Relaxed structures from a DFT study of W on Ge's site in GeO2 (P3121)

They can include metastable forms and reference structures, such as a clean host or a free molecule. Learned potentials proposed many of the starting structures, and made any amorphous part.

A periodic cell (Ge23O48W, charge +1, net moment 1 μB), relaxed in HSE06:
72
Lattice="-4.9875 -8.6387 0 -9.9751 0 0 0 0 -11.3487" pbc="T T T"
Ge -11.086 -1.973 -11.331
O -9.227 -4.746 -10.808
O -4.284 -4.685 -10.85
O -6.568 -0.367 -10.832
O -1.706 -0.431 -10.811
O -13.822 -7.411 -10.204
O -8.73 -7.346 -9.979
O -11.251 -3.046 -9.964
O -6.248 -2.938 -9.98
Ge -7.695 -8.635 -9.453
Ge -10.244 -4.362 -9.455
Ge -5.254 -4.273 -9.452
W -7.718 -0.004 -9.459
O -11.24 -5.696 -8.929
O -6.263 -5.586 -8.942
O -3.739 -1.288 -8.928
O -8.844 -1.223 -8.702
O -11.564 -8.273 -8.078
O -6.696 -8.2 -8.095
O -9.267 -3.953 -8.06
O -4.233 -3.889 -8.103
Ge -6.099 -6.659 -7.574
Ge -3.618 -2.357 -7.561
Ge -11.019 -6.672 -7.498
Ge -8.68 -2.461 -7.43
O -4.43 -6.899 -7.114
O -9.381 -6.877 -7.023
O -7 -2.6 -7.04
O -1.991 -2.617 -7.013
O -11.935 -6.073 -6.165
O -6.91 -6.012 -6.173
O -4.499 -1.698 -6.212
O -9.49 -1.788 -6.065
Ge -13.598 -6.277 -5.689
Ge -6.125 -1.946 -5.669
Ge -8.545 -6.227 -5.631
Ge -1.183 -1.974 -5.611
O -4.233 -4.736 -5.184
O -6.762 -0.415 -5.156
O -1.767 -0.412 -5.151
O -9.197 -4.697 -5.126
O -13.768 -7.351 -4.332
O -8.745 -7.308 -4.283
O -6.246 -3.013 -4.304
O -11.292 -3.047 -4.25
Ge -7.744 -8.633 -3.782
Ge -10.209 -4.313 -3.753
Ge -5.22 -4.32 -3.807
Ge -7.753 0.001 -3.78
O -11.226 -5.63 -3.262
O -6.295 -5.591 -3.307
O -3.755 -1.32 -3.28
O -8.78 -1.287 -3.227
O -11.754 -8.222 -2.401
O -6.759 -8.22 -2.409
O -9.225 -3.897 -2.374
O -4.207 -3.93 -2.436
Ge -11.111 -6.691 -1.893
Ge -6.169 -6.661 -1.945
Ge -8.611 -2.357 -1.868
Ge -3.55 -2.402 -1.935
O -4.504 -6.856 -1.486
O -6.947 -2.568 -1.394
O -1.917 -2.62 -1.386
O -9.487 -6.943 -1.347
O -11.987 -6.032 -0.524
O -6.982 -6.016 -0.545
O -4.388 -1.756 -0.542
O -9.415 -1.734 -0.442
Ge -3.689 -6.175 -0.129
Ge -6.025 -1.968 -0.065
Ge -8.609 -6.278 0.001

A periodic cell (Ge23O48W, net moment 2 μB), relaxed in HSE06:
72
Lattice="-4.9875 -8.6387 0 -9.9751 0 0 0 0 -11.3487" pbc="T T T"
Ge -11.085 -2.007 -11.322
O -6.733 -0.374 -11.008
O -4.292 -4.639 -10.901
O -9.219 -4.754 -10.8
O -1.705 -0.458 -10.812
O -13.855 -7.265 -10.091
O -8.714 -7.347 -9.983
O -11.263 -3.094 -9.969
O -6.238 -2.9 -9.989
Ge -7.677 -8.632 -9.454
Ge -5.245 -4.244 -9.495
Ge -10.237 -4.392 -9.434
W -7.761 -0.033 -9.428
O -11.228 -5.734 -8.936
O -6.264 -5.544 -8.95
O -3.727 -1.279 -8.927
O -8.936 -1.383 -8.798
O -6.688 -8.173 -8.1
O -4.233 -3.878 -8.125
O -9.288 -4.019 -8.017
O -11.657 -8.261 -7.926
Ge -6.082 -6.627 -7.594
Ge -3.62 -2.355 -7.566
Ge -11.042 -6.699 -7.486
Ge -8.684 -2.482 -7.477
O -4.43 -6.878 -7.1
O -9.392 -6.899 -7.009
O -7.005 -2.634 -7.041
O -1.988 -2.598 -7.029
O -11.93 -5.998 -6.161
O -6.911 -6.009 -6.189
O -4.503 -1.718 -6.209
O -9.471 -1.824 -6.074
Ge -13.581 -6.258 -5.688
Ge -6.142 -1.955 -5.686
Ge -8.544 -6.235 -5.645
Ge -1.162 -1.981 -5.626
O -4.247 -4.728 -5.181
O -1.745 -0.42 -5.152
O -9.179 -4.705 -5.123
O -6.755 -0.425 -5.147
O -13.753 -7.346 -4.339
O -8.708 -7.307 -4.283
O -11.29 -3.06 -4.271
O -6.253 -3.008 -4.306
Ge -7.713 -8.632 -3.779
Ge -10.213 -4.328 -3.771
Ge -5.228 -4.313 -3.804
Ge -7.747 0 -3.781
O -11.215 -5.656 -3.285
O -6.282 -5.596 -3.295
O -3.73 -1.315 -3.283
O -8.774 -1.288 -3.225
O -11.735 -8.22 -2.42
O -6.727 -8.218 -2.407
O -9.248 -3.908 -2.385
O -4.209 -3.916 -2.447
Ge -11.116 -6.689 -1.889
Ge -6.131 -6.662 -1.929
Ge -8.606 -2.378 -1.878
Ge -3.574 -2.39 -1.922
O -4.47 -6.836 -1.47
O -9.481 -6.933 -1.357
O -6.953 -2.639 -1.41
O -1.943 -2.622 -1.375
O -4.424 -1.72 -0.561
O -11.976 -5.98 -0.548
O -6.971 -6.035 -0.537
O -9.431 -1.766 -0.464
Ge -3.665 -6.177 -0.074
Ge -6.075 -1.923 -0.088
Ge -8.604 -6.28 -0.004

A periodic cell (Ge23O48W, charge +2), relaxed in DD-RSH-CAM:
72
Lattice="-4.9875 -8.6387 0 -9.9751 0 0 0 0 -11.3487" pbc="T T T"
Ge -8.618 -6.297 -11.345
O -9.23 -4.781 -10.82
O -4.224 -4.736 -10.781
O -1.724 -0.435 -10.797
O -6.703 -0.614 -10.743
O -13.688 -7.369 -10.158
O -8.722 -7.362 -9.996
O -6.22 -3.081 -10.012
O -11.168 -2.987 -10
Ge -10.197 -4.295 -9.501
W -7.72 -0.004 -9.46
Ge -2.719 0 -9.458
Ge -5.21 -4.342 -9.412
O -6.178 -5.652 -8.914
O -11.209 -5.553 -8.9
O -3.731 -1.279 -8.922
O -8.703 -1.269 -8.757
O -11.687 -8.025 -8.18
O -6.715 -8.202 -8.117
O -9.207 -3.901 -8.135
O -4.241 -3.858 -8.094
Ge -3.629 -2.342 -7.57
Ge -6.12 -6.702 -7.547
Ge -11.033 -6.485 -7.483
Ge -8.648 -2.494 -7.391
O -4.478 -6.919 -7.056
O -9.462 -6.855 -6.986
O -7.001 -2.554 -6.997
O -2.026 -2.585 -7.017
O -6.972 -6.055 -6.206
O -12.01 -6.033 -6.185
O -9.544 -1.763 -6.163
O -4.519 -1.707 -6.243
Ge -3.658 -6.29 -5.667
Ge -8.57 -6.256 -5.624
Ge -6.095 -1.956 -5.634
Ge -1.203 -1.969 -5.641
O -4.267 -4.786 -5.136
O -9.221 -4.741 -5.138
O -6.752 -0.456 -5.133
O -1.774 -0.441 -5.136
O -13.713 -7.37 -4.341
O -8.713 -7.331 -4.299
O -11.247 -3.048 -4.313
O -6.2 -3.03 -4.31
Ge -7.726 -8.637 -3.784
Ge -10.208 -4.304 -3.786
Ge -5.218 -4.332 -3.781
Ge -7.719 0 -3.783
O -11.187 -5.608 -3.259
O -6.256 -5.589 -3.253
O -3.721 -1.307 -3.271
O -8.721 -1.272 -3.224
O -11.742 -8.18 -2.432
O -6.764 -8.195 -2.432
O -9.257 -3.853 -2.429
O -4.232 -3.895 -2.428
Ge -11.083 -6.681 -1.932
Ge -6.19 -6.669 -1.924
Ge -8.643 -2.351 -1.898
Ge -3.58 -2.38 -1.944
O -4.557 -6.878 -1.401
O -7.021 -2.615 -1.38
O -1.984 -2.583 -1.36
O -9.508 -6.931 -1.324
O -11.99 -6.081 -0.57
O -4.476 -1.78 -0.584
O -7.015 -6.054 -0.549
O -9.464 -1.722 -0.508
Ge -3.661 -6.142 -0.175
Ge -6.044 -2.154 -0.085
Ge -1.131 -1.936 -0.018

A periodic cell (Ge23O48W, charge +1, net moment 1 μB), relaxed in DD-RSH-CAM:
72
Lattice="-4.9875 -8.6387 0 -9.9751 0 0 0 0 -11.3487" pbc="T T T"
Ge -11.098 -1.985 -11.337
O -9.225 -4.794 -10.779
O -4.277 -4.745 -10.815
O -1.713 -0.478 -10.783
O -6.569 -0.425 -10.806
O -13.788 -7.455 -10.257
O -8.687 -7.369 -10.011
O -11.204 -3.063 -9.998
O -6.207 -2.977 -10.009
Ge -7.678 -8.635 -9.453
Ge -10.219 -4.352 -9.456
Ge -5.23 -4.282 -9.451
W -7.698 -0.001 -9.456
O -11.197 -5.656 -8.898
O -6.216 -5.569 -8.908
O -3.698 -1.264 -8.895
O -8.804 -1.18 -8.652
O -11.563 -8.212 -8.1
O -6.7 -8.154 -8.124
O -9.26 -3.891 -8.095
O -4.232 -3.841 -8.132
Ge -6.109 -6.648 -7.569
Ge -3.627 -2.341 -7.56
Ge -11.03 -6.644 -7.499
Ge -8.684 -2.437 -7.427
O -4.471 -6.88 -7.081
O -9.423 -6.842 -6.99
O -7.035 -2.573 -7.006
O -2.034 -2.596 -6.982
O -11.979 -6.093 -6.198
O -6.95 -6.038 -6.198
O -4.538 -1.721 -6.243
O -9.53 -1.821 -6.086
Ge -3.634 -6.294 -5.688
Ge -6.13 -1.96 -5.665
Ge -8.554 -6.241 -5.627
Ge -1.193 -1.995 -5.608
O -4.24 -4.787 -5.154
O -9.198 -4.742 -5.095
O -6.761 -0.462 -5.123
O -1.769 -0.462 -5.12
O -13.724 -7.374 -4.36
O -8.7 -7.332 -4.312
O -11.257 -3.071 -4.275
O -6.2 -3.031 -4.331
Ge -7.724 -8.635 -3.781
Ge -10.193 -4.312 -3.753
Ge -5.205 -4.323 -3.808
Ge -7.733 0.001 -3.78
O -6.263 -5.567 -3.283
O -3.712 -1.3 -3.252
O -11.18 -5.611 -3.234
O -8.736 -1.264 -3.2
O -4.211 -3.888 -2.466
O -11.753 -8.175 -2.433
O -6.759 -8.172 -2.44
O -9.231 -3.848 -2.405
Ge -11.117 -6.677 -1.896
Ge -6.181 -6.641 -1.949
Ge -3.564 -2.391 -1.936
Ge -8.622 -2.341 -1.87
O -4.545 -6.821 -1.468
O -1.962 -2.596 -1.36
O -6.993 -2.546 -1.359
O -9.527 -6.919 -1.315
O -12.024 -6.058 -0.559
O -7.024 -6.038 -0.578
O -4.434 -1.79 -0.573
O -9.459 -1.753 -0.477
Ge -3.696 -6.198 -0.134
Ge -6.039 -1.994 -0.062
Ge -8.617 -6.294 0.001

A periodic cell (Ge23O48W, net moment 2 μB), relaxed in DD-RSH-CAM:
72
Lattice="-4.9875 -8.6387 0 -9.9751 0 0 0 0 -11.3487" pbc="T T T"
Ge -11.092 -2.022 -11.324
O -6.73 -0.428 -10.989
O -4.287 -4.685 -10.87
O -9.214 -4.802 -10.77
O -1.702 -0.507 -10.777
O -13.82 -7.278 -10.112
O -8.672 -7.378 -10.021
O -11.218 -3.115 -10.001
O -6.198 -2.937 -10.022
Ge -7.656 -8.633 -9.455
Ge -5.223 -4.25 -9.492
Ge -10.215 -4.387 -9.436
W -7.74 -0.027 -9.432
O -11.189 -5.696 -8.902
O -6.222 -5.521 -8.916
O -3.687 -1.248 -8.888
O -8.896 -1.365 -8.779
O -4.227 -3.83 -8.156
O -6.686 -8.124 -8.134
O -9.282 -3.972 -8.048
O -11.661 -8.209 -7.946
Ge -6.092 -6.612 -7.592
Ge -3.633 -2.338 -7.565
Ge -11.059 -6.674 -7.484
Ge -8.693 -2.467 -7.481
O -4.473 -6.853 -7.066
O -9.44 -6.863 -6.973
O -7.047 -2.612 -7.01
O -2.037 -2.582 -6.992
O -11.968 -6.013 -6.184
O -6.951 -6.026 -6.218
O -4.548 -1.738 -6.243
O -9.513 -1.859 -6.103
Ge -13.589 -6.274 -5.687
Ge -6.152 -1.97 -5.687
Ge -8.55 -6.246 -5.644
Ge -1.173 -2.005 -5.624
O -9.179 -4.75 -5.092
O -4.245 -4.778 -5.145
O -6.758 -0.476 -5.115
O -1.737 -0.472 -5.117
O -13.713 -7.372 -4.371
O -8.661 -7.331 -4.316
O -11.258 -3.088 -4.297
O -6.211 -3.032 -4.34
Ge -7.689 -8.632 -3.78
Ge -10.198 -4.329 -3.769
Ge -5.211 -4.312 -3.804
Ge -7.731 -0.001 -3.781
O -6.25 -5.566 -3.267
O -11.175 -5.631 -3.249
O -8.733 -1.263 -3.194
O -3.683 -1.29 -3.25
O -11.739 -8.171 -2.451
O -4.206 -3.871 -2.479
O -6.72 -8.167 -2.442
O -9.244 -3.858 -2.421
Ge -11.127 -6.674 -1.887
Ge -6.143 -6.639 -1.931
Ge -8.611 -2.363 -1.878
Ge -3.577 -2.378 -1.923
O -4.514 -6.803 -1.44
O -6.989 -2.629 -1.388
O -9.527 -6.912 -1.323
O -1.98 -2.602 -1.346
O -7.019 -6.053 -0.573
O -12.021 -6.003 -0.579
O -4.47 -1.756 -0.597
O -9.471 -1.791 -0.498
Ge -3.676 -6.192 -0.072
Ge -6.089 -1.95 -0.09
Ge -8.616 -6.298 -0.004

A periodic cell (Ge23O48W, charge +1, atomic moments summing to 0.9 μB), relaxed in r2SCAN:
72
Lattice="-4.9875 -8.6387 0 -9.9751 0 0 0 0 -11.3487" pbc="T T T"
Ge -8.596 -6.254 -11.345
Ge -11.078 -1.942 -11.335
O -4.284 -4.638 -10.868
O -9.235 -4.69 -10.845
O -1.717 -0.37 -10.848
O -6.573 -0.326 -10.846
O -13.859 -7.414 -10.208
O -8.773 -7.312 -9.943
O -11.289 -3.002 -9.932
O -6.292 -2.917 -9.949
Ge -7.724 -8.635 -9.453
Ge -10.27 -4.354 -9.462
W -7.728 -0.003 -9.456
Ge -5.282 -4.279 -9.446
O -11.281 -5.715 -8.958
O -6.3 -5.631 -8.973
O -3.783 -1.321 -8.964
O -8.877 -1.221 -8.697
O -11.563 -8.309 -8.065
O -6.704 -8.263 -8.06
O -4.242 -3.944 -8.066
O -9.266 -3.998 -8.042
Ge -6.089 -6.693 -7.572
Ge -3.606 -2.381 -7.563
Ge -11.005 -6.686 -7.504
Ge -8.665 -2.481 -7.42
O -9.332 -6.897 -7.055
O -4.383 -6.923 -7.149
O -6.953 -2.619 -7.069
O -1.942 -2.64 -7.047
O -4.447 -1.674 -6.18
O -11.889 -6.044 -6.134
O -6.861 -6 -6.14
O -9.444 -1.775 -6.022
Ge -13.584 -6.255 -5.695
Ge -6.108 -1.921 -5.668
Ge -8.534 -6.211 -5.628
Ge -1.174 -1.954 -5.61
O -9.206 -4.65 -5.16
O -4.24 -4.685 -5.218
O -6.772 -0.361 -5.192
O -1.776 -0.361 -5.184
O -13.809 -7.318 -4.306
O -6.283 -2.975 -4.268
O -8.79 -7.28 -4.248
O -11.337 -3.02 -4.217
Ge -12.766 -8.637 -3.78
Ge -7.772 -8.635 -3.781
Ge -10.233 -4.314 -3.752
Ge -5.245 -4.319 -3.808
O -11.265 -5.664 -3.296
O -6.343 -5.617 -3.342
O -3.8 -1.353 -3.315
O -8.819 -1.319 -3.253
O -11.764 -8.273 -2.365
O -6.766 -8.272 -2.376
O -4.216 -3.982 -2.402
O -9.23 -3.949 -2.342
Ge -11.096 -6.714 -1.892
Ge -6.161 -6.681 -1.948
Ge -8.596 -2.381 -1.863
Ge -3.543 -2.422 -1.936
O -4.458 -6.867 -1.532
O -9.436 -6.966 -1.377
O -6.901 -2.596 -1.423
O -1.872 -2.637 -1.418
O -11.941 -6.013 -0.493
O -6.932 -5.996 -0.513
O -4.343 -1.736 -0.509
O -9.372 -1.713 -0.408
Ge -3.677 -6.155 -0.138
Ge -6.015 -1.949 -0.057
